Relaxed structures from a DFT study of Pd on Si's site in GeSi (F-43m)

They can include metastable forms and reference structures, such as a clean host or a free molecule. Learned potentials proposed many of the starting structures, and made any amorphous part.

A periodic cell (Ge27PdSi26, charge -2), relaxed in r2SCAN:
54
Lattice="-8.3202 0 8.3202 0 8.3202 8.3202 -8.3202 8.3202 0" pbc="T T T"
Ge -11.046 8.316 2.749
Ge -2.777 5.535 2.762
Ge -8.321 5.565 2.773
Si -6.873 6.926 4.149
Si -9.61 9.729 4.076
Si -4.15 4.153 4.162
Ge -5.547 5.538 5.535
Ge -8.296 8.309 5.517
Ge -11.094 11.047 5.543
Ge -8.323 13.85 5.549
Ge -8.329 2.762 5.577
Ge -13.887 8.31 5.579
Si -6.937 4.187 6.93
Si -4.14 6.932 6.911
Si -9.723 6.969 6.923
Si -6.924 9.712 6.921
Si -9.715 12.466 6.926
Si -12.569 9.729 7.019
Ge -11.044 2.759 8.312
Ge -13.861 5.565 8.32
Ge -8.336 5.57 8.302
Ge -16.613 8.332 8.316
Ge -11.132 8.315 8.344
Ge -5.532 8.314 8.31
Ge -8.318 11.084 8.324
Ge -11.09 13.85 8.321
Ge -5.678 2.858 8.427
Si -9.69 15.245 9.639
Si -9.682 4.173 9.711
Si -6.93 6.939 9.708
Pd -15.258 9.652 9.693
Si -9.724 9.713 9.715
Si -4.137 9.713 9.699
Si -12.494 12.497 9.711
Si -6.931 12.492 9.706
Si -12.499 6.935 9.772
Ge -8.174 2.852 10.989
Ge -13.899 8.348 11.082
Ge -8.331 8.314 11.103
Ge -11.132 11.08 11.107
Ge -5.545 11.085 11.089
Ge -13.839 13.899 11.118
Si -9.727 6.931 12.496
Si -12.504 9.642 12.463
Si -6.937 9.712 12.492
Si -15.236 12.508 12.484
Si -9.701 12.467 12.472
Si -12.452 15.296 12.497
Ge -13.848 11.083 13.842
Ge -11.093 8.362 13.864
Ge -11.09 13.855 13.869
Si -9.678 9.643 15.27
Si -12.476 12.466 15.268
Si -15.31 15.233 15.255

A periodic cell (Ge27PdSi26), relaxed in r2SCAN:
54
Lattice="-8.3202 0 8.3202 0 8.3202 8.3202 -8.3202 8.3202 0" pbc="T T T"
Ge -5.553 2.799 2.767
Ge -2.755 5.532 2.779
Ge -8.286 5.642 2.767
Si -4.149 4.157 4.17
Si -6.863 6.982 4.184
Si -9.689 9.647 4.168
Ge -2.773 8.292 5.547
Ge -8.316 13.857 5.542
Ge -5.538 5.527 5.571
Ge -11.083 5.579 5.557
Ge -8.286 8.315 5.583
Ge -11.081 11.096 5.559
Si -4.157 6.927 6.944
Si -12.475 9.648 6.948
Si -9.695 12.479 6.945
Si -6.934 4.116 6.952
Si -9.682 6.932 6.96
Si -6.912 9.726 6.962
Ge -8.309 5.519 8.331
Ge -13.879 5.641 8.349
Ge -5.541 8.309 8.335
Ge -8.297 11.113 8.344
Ge -11.091 13.861 8.327
Ge -11.06 8.318 8.354
Ge -13.905 11.022 8.359
Si -9.684 4.114 9.705
Si -6.923 6.915 9.716
Pd -15.251 9.482 9.71
Si -9.68 9.726 9.727
Si -4.17 9.728 9.707
Si -12.488 12.433 9.726
Si -6.927 12.538 9.714
Si -9.694 15.317 9.673
Si -12.468 6.988 9.77
Ge -8.306 8.309 11.097
Ge -2.789 8.322 11.083
Ge -16.595 11.023 11.063
Ge -11.049 11.116 11.124
Ge -13.859 13.84 11.101
Ge -13.745 8.455 11.231
Si -9.698 6.927 12.481
Si -6.934 9.727 12.468
Si -15.235 12.436 12.477
Si -9.678 12.561 12.462
Si -12.484 15.251 12.473
Si -12.39 9.755 12.571
Ge -5.556 8.32 13.845
Ge -8.334 11.12 13.832
Ge -13.836 11.116 13.912
Si -9.799 9.766 15.159
Si -12.497 12.56 15.283
Si -15.291 15.31 15.252
Ge -8.437 8.482 16.503
Ge -11.126 11.119 16.626

A periodic cell (Ge27PdSi26, atomic moments summing to 1.2 μB), relaxed in r2SCAN:
54
Lattice="-8.3202 0 8.3202 0 8.3202 8.3202 -8.3202 8.3202 0" pbc="T T T"
Ge -5.542 2.77 2.776
Ge -8.315 5.543 2.785
Ge -2.778 5.561 2.785
Ge -11.077 8.323 2.772
Si -9.666 9.701 4.139
Si -4.159 4.165 4.161
Si -6.922 6.938 4.156
Ge -5.536 5.562 5.541
Ge -8.303 8.32 5.549
Ge -8.316 2.765 5.568
Ge -2.767 2.786 5.553
Ge -11.084 5.545 5.556
Ge -13.868 8.321 5.56
Ge -8.32 13.878 5.563
Si -6.94 4.184 6.932
Si -4.147 6.946 6.933
Si -9.706 6.95 6.935
Si -6.923 9.715 6.938
Si -9.694 12.483 6.947
Si -12.503 9.7 6.971
Ge -11.069 2.765 8.323
Ge -13.855 5.542 8.325
Ge -8.317 5.57 8.322
Ge -16.622 8.326 8.328
Ge -11.092 8.322 8.336
Ge -5.535 8.325 8.325
Ge -8.31 11.091 8.332
Ge -11.078 13.879 8.32
Ge -5.564 2.845 8.35
Si -9.702 4.181 9.699
Si -12.486 6.939 9.717
Si -6.924 6.947 9.716
Pd -15.253 9.721 9.709
Si -9.704 9.715 9.718
Si -4.146 9.715 9.711
Si -12.465 12.501 9.739
Si -6.926 12.486 9.714
Si -9.689 15.253 9.713
Ge -8.282 2.847 11.085
Ge -13.874 8.337 11.092
Ge -8.315 8.325 11.104
Ge -11.097 11.084 11.111
Ge -13.85 13.896 11.112
Si -9.706 6.945 12.493
Si -12.484 9.681 12.479
Si -6.928 9.715 12.492
Si -15.222 12.504 12.502
Si -9.7 12.474 12.493
Si -12.46 15.273 12.499
Ge -11.086 8.342 13.873
Ge -13.85 11.085 13.867
Si -9.687 9.682 15.271
Si -12.465 12.475 15.261
Si -15.247 15.25 15.267

A periodic cell (Ge27PdSi26, charge -4), relaxed in r2SCAN:
54
Lattice="-8.3202 0 8.3202 0 8.3202 8.3202 -8.3202 8.3202 0" pbc="T T T"
Ge -5.519 2.764 2.761
Ge -8.316 5.565 2.78
Ge -11.015 8.32 2.752
Si -6.859 6.961 4.119
Si -4.142 4.187 4.152
Si -9.692 9.769 4.163
Ge -5.563 5.532 5.521
Ge -11.088 5.555 5.548
Ge -8.297 8.321 5.503
Ge -8.302 2.785 5.577
Ge -11.162 11.063 5.607
Si -4.138 6.92 6.912
Si -9.685 6.971 6.926
Si -6.912 9.714 6.912
Si -9.713 12.492 6.928
Si -6.873 4.145 6.988
Si -12.597 9.726 7.039
Ge -11.019 2.765 8.318
Ge -8.309 5.542 8.303
Ge -13.853 5.562 8.322
Ge -16.594 8.322 8.297
Ge -11.114 8.313 8.321
Ge -5.524 8.305 8.313
Ge -8.308 11.084 8.306
Ge -11.086 13.839 8.348
Ge -14.097 10.987 8.528
Si -9.653 15.266 9.629
Si -9.7 4.213 9.73
Si -6.93 6.944 9.716
Si -9.717 9.725 9.701
Si -4.116 9.712 9.695
Si -12.556 12.454 9.667
Si -6.929 12.493 9.708
Si -12.503 6.982 9.76
Pd -15.543 9.675 9.887
Ge -13.939 8.399 11.027
Ge -11.104 5.583 11.058
Ge -8.335 8.326 11.111
Ge -11.127 11.1 11.09
Ge -13.845 13.864 11.105
Ge -8.364 2.938 11.182
Si -12.511 9.659 12.435
Si -9.728 6.954 12.501
Si -6.919 9.724 12.485
Si -15.258 12.541 12.514
Si -9.698 12.487 12.476
Si -12.452 15.298 12.454
Ge -13.845 11.092 13.831
Ge -11.106 8.376 13.866
Ge -16.631 13.885 13.886
Ge -13.858 16.622 13.874
Si -15.278 15.261 15.243
Si -9.656 9.663 15.263
Si -12.468 12.473 15.274

A periodic cell (Ge27PdSi26, charge -1, atomic moments summing to 0.6 μB), relaxed in r2SCAN:
54
Lattice="-8.3202 0 8.3202 0 8.3202 8.3202 -8.3202 8.3202 0" pbc="T T T"
Ge -8.303 5.608 2.769
Si -9.657 9.69 4.122
Si -4.155 4.162 4.163
Si -6.867 6.959 4.164
Ge -11.092 5.55 5.548
Ge -8.296 8.312 5.547
Ge -2.776 8.324 5.547
Ge -11.093 11.079 5.549
Ge -8.314 13.861 5.548
Ge -5.55 5.539 5.552
Si -6.937 4.154 6.941
Si -4.154 6.931 6.932
Si -9.712 6.952 6.935
Si -6.926 9.72 6.938
Si -9.706 12.479 6.936
Si -12.525 9.69 6.979
Ge -11.09 2.785 8.309
Ge -8.331 5.546 8.311
Ge -13.873 5.608 8.337
Ge -11.102 8.317 8.346
Ge -5.543 8.316 8.322
Ge -8.311 11.1 8.332
Ge -11.09 13.864 8.33
Ge -5.641 2.771 8.384
Si -9.685 4.146 9.71
Si -6.933 6.928 9.708
Pd -15.244 9.57 9.711
Si -9.707 9.721 9.716
Si -4.157 9.722 9.7
Si -12.5 12.463 9.712
Si -6.931 12.515 9.709
Si -9.687 15.291 9.658
Si -12.486 6.967 9.774
Ge -16.553 11.088 11.015
Ge -11.09 5.54 11.086
Ge -8.321 8.317 11.096
Ge -2.763 8.321 11.075
Ge -11.095 11.099 11.109
Ge -5.551 11.102 11.087
Ge -13.855 13.87 11.106
Ge -13.814 8.398 11.167
Si -9.711 6.931 12.486
Si -12.445 9.703 12.52
Si -6.938 9.721 12.479
Si -15.245 12.469 12.472
Si -9.691 12.514 12.46
Si -12.473 15.272 12.484
Ge -5.563 8.318 13.87
Ge -13.85 11.1 13.874
Ge -8.333 11.104 13.862
Si -9.747 9.713 15.209
Si -12.495 12.515 15.275
Si -15.301 15.283 15.26
Ge -8.369 8.424 16.568

A periodic cell (Ge64PdSi63), relaxed in r2SCAN:
128
Lattice="-11.0936 0 11.0936 0 11.0936 11.0936 -11.0936 11.0936 0" pbc="T T T"
Ge -2.76 5.519 2.766
Ge -8.324 5.567 2.77
Ge -11.069 8.393 2.755
Si -12.457 12.441 4.14
Si -4.157 4.152 4.158
Si -6.93 6.942 4.165
Si -9.659 9.753 4.164
Ge -5.547 5.542 5.545
Ge -11.093 5.575 5.532
Ge -13.864 8.335 5.545
Ge -2.77 8.302 5.539
Ge -13.854 13.865 5.538
Ge -11.086 16.616 5.537
Ge -8.313 8.324 5.558
Ge -11.077 11.088 5.561
Ge -5.5 11.084 5.595
Si -6.935 4.154 6.935
Si -9.7 6.93 6.941
Si -4.16 6.923 6.933
Si -12.473 9.708 6.942
Si -6.927 9.709 6.945
Si -15.249 12.459 6.938
Si -9.697 12.487 6.945
Si -12.476 15.247 6.935
Ge -8.327 5.522 8.331
Ge -13.87 5.558 8.317
Ge -16.643 8.335 8.323
Ge -11.089 8.315 8.324
Ge -5.554 8.302 8.325
Ge -13.854 11.094 8.336
Ge -8.317 11.092 8.331
Ge -2.827 11.082 8.266
Ge -16.65 13.866 8.332
Ge -11.084 13.873 8.329
Ge -5.55 13.872 8.322
Ge -13.866 16.637 8.322
Si -9.728 4.12 9.72
Si -12.48 6.936 9.709
Si -6.938 6.909 9.711
Si -15.25 9.709 9.716
Si -9.704 9.702 9.713
Si -4.171 9.707 9.698
Si -18.05 12.442 9.727
Si -12.472 12.493 9.717
Si -6.934 12.487 9.713
Si -15.254 15.247 9.711
Si -9.704 15.271 9.714
Si -12.482 18.035 9.705
Ge -11.098 5.537 11.088
Ge -16.656 5.575 11.093
Ge -13.866 8.316 11.099
Ge -8.319 8.305 11.093
Ge -2.77 8.337 11.087
Ge -19.436 8.393 11.117
Ge -16.632 11.091 11.112
Ge -11.091 11.092 11.097
Ge -5.551 11.091 11.093
Ge -19.48 13.801 11.13
Ge -13.86 13.873 11.104
Ge -8.322 13.875 11.097
Ge -16.654 16.614 11.101
Ge -11.089 16.659 11.099
Si -12.463 20.866 12.443
Si -12.456 4.113 12.461
Si -15.249 6.931 12.487
Si -9.707 6.919 12.48
Si -12.475 9.702 12.483
Si -6.938 9.702 12.478
Si -18.039 9.763 12.528
Pd -20.802 12.261 12.477
Si -15.246 12.488 12.49
Si -9.706 12.485 12.481
Si -4.17 12.491 12.472
Si -18.059 15.201 12.498
Si -12.474 15.271 12.483
Si -6.939 15.272 12.479
Si -15.257 18.028 12.476
Si -9.707 18.061 12.481
Ge -22.135 13.8 13.817
Ge -16.638 8.33 13.873
Ge -11.095 8.305 13.868
Ge -5.547 8.318 13.864
Ge -13.859 11.092 13.869
Ge -8.322 11.092 13.866
Ge -2.787 11.093 13.853
Ge -16.619 13.873 13.891
Ge -11.091 13.876 13.865
Ge -5.554 13.874 13.861
Ge -19.41 16.63 13.872
Ge -13.851 16.669 13.868
Ge -19.302 11.217 14
Si -12.477 6.908 15.249
Si -9.71 9.702 15.248
Si -6.939 12.49 15.247
Si -20.781 15.208 15.234
Si -9.709 15.272 15.248
Si -12.46 18.08 15.234
Si -15.259 20.803 15.25
Si -15.245 9.709 15.26
Si -12.476 12.487 15.252
Si -15.236 15.281 15.255
Si -18.028 18.03 15.252
Si -17.924 12.5 15.361
Ge -8.323 8.317 16.639
Ge -11.094 11.091 16.635
Ge -5.553 11.099 16.633
Ge -13.868 13.872 16.636
Ge -8.326 13.874 16.632
Ge -16.638 16.653 16.644
Ge -19.39 13.875 16.669
Si -12.49 9.707 18.014
Si -15.256 12.49 18.025
Si -9.716 12.491 18.015
Si -18.025 15.283 18.049
Si -12.487 15.282 18.002
Si -20.805 18.028 18.023
Si -15.254 18.044 18.027
Si -18.03 20.802 18.019
Ge -11.102 8.331 19.41
Ge -8.333 11.092 19.396
Ge -11.119 13.879 19.381
Ge -19.415 16.671 19.431
Si -12.593 12.509 20.684
Si -15.276 15.281 20.796
Si -18.047 18.08 20.821
Si -20.839 20.856 20.804
Ge -11.212 11.234 22.049
Ge -13.894 13.877 22.163

A periodic cell (Ge64PdSi63, charge -1, atomic moments summing to 0.6 μB), relaxed in r2SCAN:
128
Lattice="-11.0936 0 11.0936 0 11.0936 11.0936 -11.0936 11.0936 0" pbc="T T T"
Ge -2.764 5.529 2.764
Ge -5.54 8.31 2.774
Ge -11.074 8.37 2.763
Si -12.412 12.464 4.103
Si -4.151 4.153 4.157
Si -6.93 6.929 4.162
Si -9.649 9.713 4.169
Ge -5.545 0.001 5.544
Ge -5.544 5.536 5.545
Ge -11.093 5.56 5.542
Ge -13.861 8.328 5.543
Ge -2.771 8.311 5.542
Ge -11.069 11.082 5.538
Ge -13.836 13.855 5.52
Ge -11.085 16.628 5.545
Ge -8.317 8.304 5.561
Ge -5.518 11.091 5.576
Si -6.935 4.155 6.939
Si -9.698 6.926 6.942
Si -4.159 6.924 6.933
Si -12.474 9.716 6.93
Si -6.929 9.704 6.936
Si -15.252 12.476 6.935
Si -9.7 12.485 6.929
Si -12.476 15.247 6.93
Ge -8.327 5.535 8.323
Ge -13.868 5.551 8.319
Ge -16.644 8.328 8.325
Ge -11.09 8.321 8.314
Ge -5.55 8.311 8.323
Ge -13.866 11.094 8.325
Ge -8.319 11.092 8.321
Ge -2.805 11.09 8.286
Ge -16.669 13.855 8.348
Ge -11.086 13.866 8.321
Ge -13.868 16.628 8.321
Ge -11.095 19.402 8.313
Si -9.723 4.157 9.709
Si -6.935 6.919 9.708
Si -12.485 6.951 9.703
Si -15.263 9.718 9.717
Si -9.704 9.704 9.709
Si -4.159 9.704 9.702
Si -12.479 12.487 9.709
Si -6.929 12.482 9.706
Si -15.26 15.246 9.712
Si -9.705 15.261 9.709
Si -12.481 18.021 9.705
Si -18.092 12.463 9.766
Ge -16.643 5.558 11.093
Ge -11.106 5.556 11.08
Ge -13.875 8.322 11.097
Ge -8.319 8.312 11.095
Ge -19.426 8.369 11.11
Ge -16.659 11.087 11.12
Ge -11.093 11.093 11.094
Ge -5.542 11.092 11.093
Ge -13.868 13.865 11.101
Ge -8.318 13.869 11.094
Ge -16.648 16.624 11.102
Ge -11.087 16.646 11.101
Ge -13.863 19.412 11.094
Ge -8.424 2.777 11.158
Si -12.459 20.83 12.431
Si -12.458 4.145 12.471
Si -15.245 6.926 12.489
Si -9.708 6.925 12.48
Si -18.036 9.725 12.539
Si -12.479 9.705 12.482
Si -6.931 9.705 12.478
Pd -20.793 12.327 12.486
Si -15.261 12.486 12.488
Si -9.706 12.483 12.481
Si -4.151 12.485 12.472
Si -18.055 15.234 12.49
Si -12.48 15.26 12.482
Si -6.931 15.259 12.481
Si -15.257 18.024 12.474
Si -9.706 18.05 12.481
Ge -2.753 11.09 13.845
Ge -22.093 13.871 13.791
Ge -11.093 8.312 13.867
Ge -13.868 11.092 13.867
Ge -8.319 11.092 13.867
Ge -16.649 13.864 13.883
Ge -11.093 13.869 13.869
Ge -5.543 13.863 13.862
Ge -19.402 16.649 13.88
Ge -8.324 16.645 13.862
Ge -13.861 16.654 13.869
Ge -16.63 19.417 13.865
Ge -19.346 11.14 13.96
Si -20.785 15.245 15.246
Si -15.251 15.262 15.249
Si -12.462 18.057 15.237
Si -15.242 20.812 15.245
Si -12.478 6.918 15.252
Si -15.254 9.705 15.257
Si -9.709 9.705 15.254
Si -17.973 12.462 15.314
Si -12.483 12.483 15.255
Si -6.933 12.485 15.252
Si -9.706 15.259 15.255
Si -18.02 18.043 15.258
Ge -11.095 11.093 16.642
Ge -19.393 13.867 16.644
Ge -13.874 13.868 16.642
Ge -8.324 13.864 16.642
Ge -16.637 16.647 16.642
Ge -19.415 19.415 16.647
Si -12.484 9.703 18.025
Si -15.255 12.471 18.026
Si -9.714 12.485 18.031
Si -18.025 15.264 18.036
Si -12.482 15.264 18.016
Si -20.805 18.022 18.022
Si -15.253 18.038 18.028
Si -18.031 20.809 18.031
Ge -8.34 11.084 19.421
Ge -16.634 13.867 19.411
Ge -11.114 13.869 19.408
Ge -19.41 16.654 19.422
Si -12.539 12.469 20.735
Si -15.258 15.262 20.803
Si -18.041 18.057 20.819
Si -20.847 20.814 20.799
Ge -11.154 11.164 22.095
Ge -13.861 13.867 22.171

A periodic cell (Ge64PdSi63, charge -2), relaxed in r2SCAN:
128
Lattice="-11.0936 0 11.0936 0 11.0936 11.0936 -11.0936 11.0936 0" pbc="T T T"
Ge -8.405 11.085 2.719
Ge -5.526 2.774 2.774
Ge -8.315 5.548 2.773
Ge -11.085 8.326 2.778
Ge -13.805 11.113 2.767
Si -4.145 4.166 4.168
Si -6.931 6.938 4.166
Si -9.683 9.7 4.165
Si -12.448 12.539 4.156
Ge -11.094 5.545 5.55
Ge -5.544 5.546 5.547
Ge -13.857 8.321 5.544
Ge -16.619 11.094 5.538
Ge -11.091 11.101 5.526
Ge -8.316 2.772 5.55
Ge -8.328 8.312 5.559
Ge -13.869 13.856 5.559
Ge -11.092 16.669 5.579
Si -6.931 4.165 6.939
Si -9.704 6.933 6.937
Si -4.161 6.937 6.938
Si -12.474 9.72 6.929
Si -6.931 9.705 6.933
Si -15.26 12.492 6.943
Si -9.708 12.482 6.925
Si -12.49 15.262 6.936
Ge -11.085 2.775 8.331
Ge -13.858 5.545 8.322
Ge -8.327 5.555 8.316
Ge -11.096 8.323 8.319
Ge -5.542 8.327 8.33
Ge -13.874 11.095 8.321
Ge -8.318 11.098 8.317
Ge -16.655 13.853 8.328
Ge -11.097 13.87 8.316
Ge -13.877 16.636 8.332
Ge -11.091 19.389 8.301
Si -9.688 4.167 9.704
Si -12.474 6.934 9.716
Si -6.932 6.931 9.708
Si -15.266 9.714 9.713
Si -9.704 9.71 9.707
Si -4.139 9.71 9.713
Si -18.062 12.5 9.72
Si -12.486 12.486 9.706
Si -6.921 12.479 9.707
Si -15.274 15.253 9.71
Si -9.708 15.252 9.707
Si -12.485 18.03 9.706
Ge -8.41 2.727 11.095
Ge -13.804 2.768 11.115
Ge -16.619 5.536 11.094
Ge -11.092 5.536 11.1
Ge -13.875 8.321 11.093
Ge -8.319 8.321 11.097
Ge -22.051 11.054 11.064
Ge -16.677 11.091 11.094
Ge -11.1 11.095 11.094
Ge -5.528 11.1 11.1
Ge -13.883 13.865 11.096
Ge -8.314 13.867 11.093
Ge -16.66 16.629 11.11
Ge -11.096 16.642 11.093
Ge -13.847 19.424 11.113
Si -18.087 15.215 12.448
Si -12.455 4.17 12.537
Si -15.259 6.942 12.491
Si -9.706 6.931 12.483
Si -18.056 9.711 12.504
Si -12.487 9.707 12.484
Si -6.924 9.71 12.479
Pd -20.892 12.503 12.511
Si -15.28 12.477 12.477
Si -9.705 12.481 12.48
Si -4.126 12.483 12.483
Si -12.486 15.252 12.477
Si -6.922 15.251 12.483
Si -15.255 18.026 12.469
Si -9.703 18.027 12.478
Si -12.416 20.83 12.452
Ge -13.873 5.56 13.858
Ge -16.652 8.322 13.854
Ge -11.098 8.318 13.87
Ge -13.884 11.095 13.865
Ge -8.314 11.096 13.869
Ge -22.146 13.934 13.918
Ge -16.688 13.855 13.857
Ge -11.096 13.866 13.869
Ge -19.419 16.627 13.87
Ge -13.878 16.636 13.866
Ge -16.623 19.42 13.868
Si -18.09 12.444 15.212
Si -15.277 15.237 15.238
Si -18.023 18.026 15.24
Si -12.476 18.023 15.245
Si -15.218 20.817 15.235
Si -12.487 6.934 15.263
Si -15.272 9.707 15.254
Si -9.706 9.706 15.253
Si -12.487 12.476 15.253
Si -6.921 12.485 15.253
Si -20.83 15.301 15.296
Si -9.702 15.253 15.254
Ge -13.874 8.328 16.639
Ge -16.661 11.107 16.629
Ge -11.094 11.092 16.643
Ge -19.423 13.87 16.622
Ge -13.879 13.865 16.639
Ge -16.642 16.637 16.636
Ge -19.407 19.41 16.636
Si -12.482 9.705 18.033
Si -15.253 12.464 18.027
Si -9.703 12.476 18.032
Si -18.025 15.239 18.021
Si -12.478 15.242 18.028
Si -20.796 18.031 18.031
Si -15.249 18.024 18.023
Si -18.013 20.801 18.012
Ge -13.845 11.11 19.43
Ge -16.622 13.868 19.416
Ge -19.408 16.633 19.409
Ge -16.638 19.408 19.412
Ge -19.399 22.175 19.407
Si -12.413 12.449 20.837
Si -15.217 15.234 20.817
Si -18.016 18.009 20.802
Si -20.79 20.749 20.751
Ge -19.4 19.403 22.177

A periodic cell (Ge64PdSi63), relaxed in r2SCAN:
128
Lattice="-11.0936 0 11.0936 0 11.0936 11.0936 -11.0936 11.0936 0" pbc="T T T"
Ge -2.772 2.773 0.001
Ge -5.55 5.551 0
Ge -2.774 0 2.775
Ge -5.548 2.775 2.772
Ge -2.772 5.546 2.774
Ge -8.323 5.551 2.773
Ge -11.094 8.326 2.774
Ge -8.311 11.098 2.801
Ge -11.086 13.856 2.769
Si -4.16 4.161 4.159
Si -6.935 6.939 4.158
Si -9.708 9.714 4.16
Si -12.474 12.478 4.154
Ge -5.549 0.003 5.548
Ge -8.324 2.777 5.547
Ge -2.772 2.778 5.545
Ge -0.002 5.546 5.546
Ge -11.096 5.551 5.546
Ge -5.547 5.551 5.546
Ge -13.869 8.324 5.548
Ge -11.095 11.094 5.548
Ge -8.318 8.321 5.552
Ge -5.543 11.094 5.554
Si -6.934 4.161 6.933
Si -9.712 6.937 6.933
Si -4.16 6.937 6.933
Si -12.482 9.709 6.937
Si -6.934 9.711 6.935
Si -15.252 12.478 6.932
Si -9.709 12.484 6.932
Si -12.48 15.254 6.934
Ge -8.323 0.009 8.326
Ge -11.095 2.777 8.32
Ge -5.541 2.781 8.315
Ge -13.868 5.55 8.323
Ge -8.318 5.554 8.314
Ge -2.773 5.552 8.319
Ge -16.643 8.325 8.323
Ge -11.092 8.324 8.322
Ge -5.547 8.322 8.321
Ge -13.868 11.097 8.323
Ge -8.321 11.098 8.319
Ge -2.779 11.094 8.317
Ge -11.093 13.87 8.322
Ge -8.32 16.644 8.322
Si -9.709 4.162 9.706
Si -12.479 6.936 9.708
Si -6.936 6.934 9.706
Si -15.257 9.712 9.71
Si -9.706 9.711 9.708
Si -4.16 9.712 9.708
Si -18.031 12.489 9.713
Si -12.482 12.486 9.708
Si -6.932 12.481 9.708
Si -15.253 15.257 9.707
Si -9.708 15.258 9.709
Si -12.479 18.033 9.708
Ge -8.31 2.798 11.083
Ge -11.091 5.549 11.095
Ge -5.541 5.555 11.09
Ge -19.418 8.335 11.099
Ge -13.865 8.325 11.093
Ge -8.32 8.323 11.092
Ge -2.777 8.322 11.092
Ge -16.645 11.101 11.096
Ge -11.094 11.099 11.093
Ge -5.547 11.095 11.097
Ge -0.021 11.099 11.084
Ge -13.867 13.872 11.095
Ge -8.32 13.869 11.093
Ge -11.095 16.645 11.096
Si -12.469 4.153 12.479
Si -15.251 6.935 12.475
Si -9.706 6.938 12.48
Si -18.034 9.724 12.489
Si -12.48 9.712 12.48
Si -6.936 9.709 12.481
Pd -20.78 12.467 12.462
Si -15.256 12.486 12.48
Si -9.706 12.483 12.481
Si -4.159 12.482 12.481
Si -18.028 15.256 12.482
Si -12.481 15.258 12.482
Si -6.935 15.256 12.481
Si -15.253 18.031 12.487
Si -9.708 18.034 12.481
Si -12.478 20.809 12.481
Ge -8.321 5.549 13.865
Ge -16.636 8.32 13.868
Ge -11.094 8.325 13.867
Ge -5.548 8.324 13.867
Ge -13.868 11.099 13.866
Ge -8.318 11.099 13.868
Ge -16.642 13.869 13.868
Ge -11.094 13.87 13.867
Ge -13.867 16.645 13.87
Si -20.798 15.248 15.245
Si -12.478 6.932 15.251
Si -15.255 9.712 15.253
Si -9.706 9.712 15.252
Si -18.025 12.486 15.258
Si -12.481 12.484 15.255
Si -6.934 12.486 15.257
Si -15.255 15.258 15.254
Si -9.709 15.258 15.254
Si -18.029 18.03 15.253
Si -12.482 18.034 15.255
Si -15.256 20.802 15.255
Ge -13.865 8.322 16.639
Ge -8.319 8.326 16.64
Ge -11.092 11.098 16.64
Ge -19.413 13.87 16.64
Ge -13.869 13.871 16.642
Ge -16.642 16.644 16.64
Si -12.479 9.713 18.028
Si -15.252 12.485 18.027
Si -9.709 12.484 18.03
Si -18.027 15.258 18.028
Si -12.482 15.259 18.028
Si -20.795 18.029 18.023
Si -15.256 18.031 18.029
Si -18.03 20.807 18.032
Ge -11.094 8.319 19.409
Ge -16.639 13.868 19.414
Si -12.481 12.486 20.798
Si -15.254 15.256 20.803
Si -18.032 18.037 20.805
Si -20.807 20.815 20.807
